Relaxed structures: XeF2

In XeF2, every F atom was replaced by H, Cl or Br. Each began in the structure of XeF2, and the atoms and the lattice relaxed within its symmetry.

XeBr2 (I4/mmm), unstable to distortion according to a learned potential, relaxed in LDA (GPAW):
{"group": "I4/mmm", "cell": {"a": 5.202, "c": 8.615}, "sites": [["Br", "4e", 0, 0, 0.3643], ["Xe", "2a", 0, 0, 0]]}
